Relaxed structures: GaAl3N2Sb2

In GaAl3N2Sb2, one Sb atom in 8 was replaced by S, Ge or Se. All runs used one cell of 32 atoms, in which the atoms and the lattice relaxed.

GaAl3N2Sb2 (Cmm2), relaxed in HSE06:
{"group": "Cmm2", "cell": {"a": 6.22, "b": 8.332, "c": 5.817}, "sites": [["Al", "2b", 0, 0.5, 0.1124], ["Al", "4c", 0.25, 0.25, 0.4072], ["Ga", "2a", 0, 0, 0.1384], ["N", "4e", 0, 0.3026, 0.2535], ["Sb", "4d", 0.2337, 0, 0.7139]]}

S substituting for Sb in GaAl3N2Sb2 (Cmm2), 1 in 8, relaxed in r2SCAN:
32
Lattice="0 6.4283 -5.6009 0 6.3456 5.5143 8.2309 -0.0414 5.5576" pbc="T T T"
Sb 0.06 7.905 -4.004
Al 2.323 8.068 -2.481
Al 2.07 4.729 -2.425
N 2.438 6.393 -1.563
N 5.793 6.393 -1.563
N 1.769 9.592 -1.538
N 1.582 3.235 -1.445
Ga 0.45 6.509 -0.878
Al 4.115 6.568 -0.705
Al 0.096 9.567 -0.722
Sb 4.115 10.908 1.39
Sb 4.115 4.861 1.501
Sb 0.067 4.961 1.495
Sb 8.164 4.961 1.495
S 4.115 1.604 1.576
Sb 4.115 7.877 1.7
Al 5.908 1.64 3.12
Al 6.161 11.075 3.089
Al 2.106 4.834 3.314
Al 6.125 4.834 3.314
Al 1.997 7.905 3.402
Al 6.234 7.905 3.402
N 6.462 3.164 4.062
N 6.649 9.581 4.07
N 2.499 6.359 4.262
N 5.731 6.359 4.262
Ga 4.115 2.843 4.883
Al 8.135 3.139 4.879
Ga 4.115 9.43 4.934
Al 4.115 6.438 5.135
Sb 8.171 7.822 7.111
Ga 7.781 6.427 10.237

S substituting for Sb in GaAl3N2Sb2 (Cmm2), 1 in 8, relaxed in PBEsol:
32
Lattice="0 6.3847 -5.5739 0 6.3189 5.5065 8.2056 -0.0329 5.5402" pbc="T T T"
Sb 0.053 7.867 -3.995
Al 2.297 8.007 -2.478
Al 2.064 4.701 -2.397
N 2.422 6.356 -1.544
N 5.783 6.356 -1.544
N 1.792 9.523 -1.492
N 1.604 3.208 -1.397
Ga 0.372 6.439 -0.906
Al 4.103 6.522 -0.702
Al 0.099 9.518 -0.704
Sb 4.103 10.848 1.418
Sb 4.103 4.818 1.511
Sb 0.067 4.92 1.515
Sb 8.138 4.92 1.515
S 4.103 1.65 1.551
Sb 4.103 7.849 1.713
Al 5.909 1.622 3.096
Al 6.142 11.02 3.109
Al 2.104 4.809 3.325
Al 6.101 4.809 3.325
Al 1.974 7.861 3.393
Al 6.232 7.861 3.393
N 6.414 3.138 4.082
N 6.602 9.527 4.11
N 2.476 6.333 4.29
N 5.729 6.333 4.29
Ga 4.103 2.874 4.826
Ga 4.103 9.438 4.823
Al 8.107 3.133 4.87
Al 4.103 6.427 5.145
Sb 8.152 7.801 7.086
Ga 7.834 6.373 10.175

S substituting for Sb in GaAl3N2Sb2 (Cmm2), 1 in 8, relaxed in HSE06:
32
Lattice="0 6.4278 -5.5819 0 6.3285 5.4766 8.2639 -0.0496 5.5292" pbc="T T T"
Sb 0.065 7.88 -3.991
Al 2.343 8.07 -2.489
Al 2.097 4.711 -2.447
N 2.449 6.381 -1.58
N 5.815 6.381 -1.58
N 1.597 3.231 -1.451
N 1.763 9.576 -1.537
Ga 0.476 6.479 -0.9
Al 0.084 9.578 -0.754
Al 4.132 6.558 -0.741
Sb 4.132 10.901 1.348
S 4.132 1.651 1.548
Sb 4.132 4.858 1.543
Sb 0.074 4.957 1.507
Sb 8.19 4.957 1.507
Sb 4.132 7.776 1.68
Al 6.167 11.04 3.029
Al 5.921 1.642 3.093
Al 2.118 4.828 3.327
Al 6.146 4.828 3.327
Al 2.018 7.885 3.364
Al 6.246 7.885 3.364
N 6.501 3.149 4.045
N 6.667 9.56 4.026
N 2.503 6.36 4.265
N 5.761 6.36 4.265
Al 8.18 3.15 4.828
Ga 4.132 9.467 4.846
Ga 4.132 2.821 4.874
Al 4.132 6.424 5.124
Sb 8.199 7.781 7.067
Ga 7.788 6.379 10.159

Ge substituting for Sb in GaAl3N2Sb2 (Cmm2), 1 in 8, relaxed in r2SCAN:
32
Lattice="0 6.2464 -5.7656 0 6.2222 5.7393 8.2507 -0.0121 5.7524" pbc="T T T"
Sb 0.051 7.701 -4.137
Al 2.272 7.867 -2.452
Al 2.142 4.617 -2.407
N 1.617 3.123 -1.465
N 2.459 6.233 -1.477
N 5.792 6.233 -1.477
N 1.684 9.349 -1.48
Ga 0.44 6.273 -0.818
Al 0.033 9.344 -0.664
Al 4.125 6.235 -0.587
Sb 4.125 10.791 1.497
Ge 4.125 1.708 1.584
Sb 0.009 4.793 1.609
Sb 8.241 4.793 1.609
Sb 4.125 4.457 1.674
Sb 4.125 7.854 1.708
Al 5.979 1.62 3.314
Al 6.109 10.84 3.332
Al 1.972 7.743 3.444
Al 6.279 7.743 3.444
Al 2.033 4.708 3.452
Al 6.217 4.708 3.452
N 6.567 3.103 4.285
N 2.521 6.236 4.299
N 5.729 6.236 4.299
N 6.633 9.346 4.274
Ga 4.125 2.939 4.99
Ga 4.125 9.321 5.009
Al 8.218 3.097 5.101
Al 4.125 6.416 5.14
Sb 8.2 7.677 7.368
Ga 7.811 6.249 10.687

Ge substituting for Sb in GaAl3N2Sb2 (Cmm2), 1 in 8, relaxed in PBEsol:
32
Lattice="0 6.229 -5.7303 0 6.2126 5.7126 8.2186 -0.0082 5.7214" pbc="T T T"
Sb 0.049 7.688 -4.109
Al 2.123 4.619 -2.389
Al 2.242 7.834 -2.439
N 1.65 3.116 -1.425
N 2.433 6.222 -1.449
N 5.786 6.222 -1.449
N 1.696 9.319 -1.442
Ga 0.36 6.253 -0.845
Al 0.025 9.323 -0.655
Al 4.109 6.208 -0.583
Sb 4.109 10.787 1.515
Ge 4.109 1.696 1.579
Sb 0.008 4.772 1.608
Sb 8.21 4.772 1.608
Sb 4.109 4.448 1.661
Sb 4.109 7.853 1.684
Al 5.977 1.605 3.292
Al 6.095 10.831 3.323
Al 2.03 4.693 3.433
Al 6.188 4.693 3.433
Al 1.978 7.734 3.418
Al 6.24 7.734 3.418
N 6.523 3.09 4.288
N 2.486 6.223 4.305
N 5.732 6.223 4.305
N 6.568 9.328 4.288
Ga 4.109 2.998 4.919
Ga 4.109 9.29 4.95
Al 8.194 3.094 5.076
Al 4.109 6.394 5.125
Sb 8.169 7.671 7.334
Ga 7.858 6.236 10.598

Ge substituting for Sb in GaAl3N2Sb2 (Cmm2), 1 in 8, relaxed in HSE06:
32
Lattice="0 6.2136 -5.7826 0 6.1947 5.7618 8.2727 -0.0095 5.7722" pbc="T T T"
Sb 0.033 7.654 -4.14
Al 2.245 7.821 -2.47
Al 2.134 4.598 -2.409
N 1.624 3.109 -1.454
N 2.468 6.206 -1.475
N 5.805 6.206 -1.475
N 1.68 9.299 -1.479
Ga 0.425 6.243 -0.841
Al 0.031 9.303 -0.667
Al 4.136 6.203 -0.596
Sb 4.136 10.713 1.547
Ge 4.136 1.712 1.606
Sb 0.006 4.777 1.627
Sb 8.266 4.777 1.627
Sb 4.136 4.416 1.697
Sb 4.136 7.859 1.728
Al 6.028 1.608 3.312
Al 6.139 10.793 3.352
Al 2.029 4.684 3.462
Al 6.244 4.684 3.462
Al 1.981 7.71 3.465
Al 6.292 7.71 3.465
N 6.593 3.085 4.304
N 2.529 6.202 4.319
N 5.743 6.202 4.319
N 6.649 9.304 4.308
Ga 4.136 2.963 4.958
Ga 4.136 9.276 5.01
Al 8.242 3.089 5.116
Al 4.136 6.358 5.147
Sb 8.24 7.635 7.405
Ga 7.848 6.224 10.703

Se substituting for Sb in GaAl3N2Sb2 (Cmm2), 1 in 8, relaxed in r2SCAN:
32
Lattice="0 6.366 -5.6541 0 6.3188 5.6047 8.277 -0.0236 5.6294" pbc="T T T"
Sb 0.042 7.842 -4.043
Al 2.085 4.697 -2.422
Al 2.24 7.996 -2.438
N 2.461 6.339 -1.542
N 5.816 6.339 -1.542
N 1.737 9.521 -1.495
N 1.603 3.196 -1.446
Ga 0.399 6.403 -0.852
Al 4.139 6.508 -0.695
Al 0.065 9.51 -0.682
Se 4.139 1.675 1.547
Sb 4.139 10.852 1.46
Sb 4.139 4.807 1.58
Sb 0.051 4.905 1.558
Sb 8.226 4.905 1.558
Sb 4.139 7.858 1.738
Al 6.037 1.63 3.216
Al 6.192 11.015 3.182
Al 2.089 4.798 3.372
Al 6.188 4.798 3.372
Al 1.995 7.862 3.432
Al 6.282 7.862 3.432
N 6.54 3.155 4.159
N 6.674 9.514 4.159
N 2.519 6.326 4.295
N 5.759 6.326 4.295
Ga 4.139 2.876 4.929
Ga 4.139 9.509 4.898
Al 8.212 3.144 4.973
Al 4.139 6.355 5.139
Sb 8.235 7.795 7.216
Ga 7.878 6.355 10.407

Se substituting for Sb in GaAl3N2Sb2 (Cmm2), 1 in 8, relaxed in PBEsol:
32
Lattice="0 6.3346 -5.6345 0 6.2894 5.5872 8.2567 -0.0226 5.6108" pbc="T T T"
Sb 0.036 7.81 -4.037
Al 2.077 4.685 -2.402
Al 2.211 7.944 -2.429
N 2.442 6.312 -1.517
N 5.815 6.312 -1.517
N 1.742 9.464 -1.462
N 1.635 3.178 -1.412
Ga 0.31 6.35 -0.883
Al 4.128 6.458 -0.693
Al 0.054 9.474 -0.681
Sb 4.128 10.81 1.479
Se 4.128 1.696 1.554
Sb 4.128 4.746 1.574
Sb 0.056 4.869 1.568
Sb 8.2 4.869 1.568
Sb 4.128 7.84 1.714
Al 6.045 1.609 3.206
Al 6.18 10.974 3.186
Al 2.094 4.766 3.371
Al 6.163 4.766 3.371
Al 1.998 7.827 3.404
Al 6.259 7.827 3.404
N 6.515 3.13 4.172
N 6.622 9.468 4.175
N 2.49 6.299 4.307
N 5.767 6.299 4.307
Ga 4.128 2.923 4.85
Ga 4.128 9.462 4.794
Al 8.203 3.139 4.954
Al 4.128 6.342 5.127
Sb 8.22 7.765 7.185
Ga 7.947 6.305 10.338

Se substituting for Sb in GaAl3N2Sb2 (Cmm2), 1 in 8, relaxed in HSE06:
32
Lattice="0 6.3366 -5.6445 0 6.2888 5.5942 8.3087 -0.0239 5.6193" pbc="T T T"
Sb 0.042 7.802 -4.03
Al 2.096 4.675 -2.427
Al 2.239 7.958 -2.439
N 2.471 6.309 -1.534
N 5.838 6.309 -1.534
N 1.735 9.471 -1.482
N 1.619 3.182 -1.439
Ga 0.402 6.357 -0.86
Al 4.154 6.467 -0.698
Al 0.055 9.479 -0.694
Sb 4.154 10.811 1.472
Se 4.154 1.672 1.557
Sb 4.154 4.761 1.602
Sb 0.052 4.881 1.577
Sb 8.257 4.881 1.577
Sb 4.154 7.823 1.73
Al 6.07 1.621 3.206
Al 6.213 10.964 3.167
Al 2.096 4.772 3.373
Al 6.212 4.772 3.373
Al 2.013 7.828 3.41
Al 6.296 7.828 3.41
N 6.574 3.134 4.163
N 6.689 9.471 4.155
N 2.525 6.301 4.292
N 5.784 6.301 4.292
Ga 4.154 2.893 4.899
Ga 4.154 9.47 4.861
Al 8.254 3.143 4.95
Al 4.154 6.323 5.11
Sb 8.267 7.754 7.208
Ga 7.907 6.309 10.379
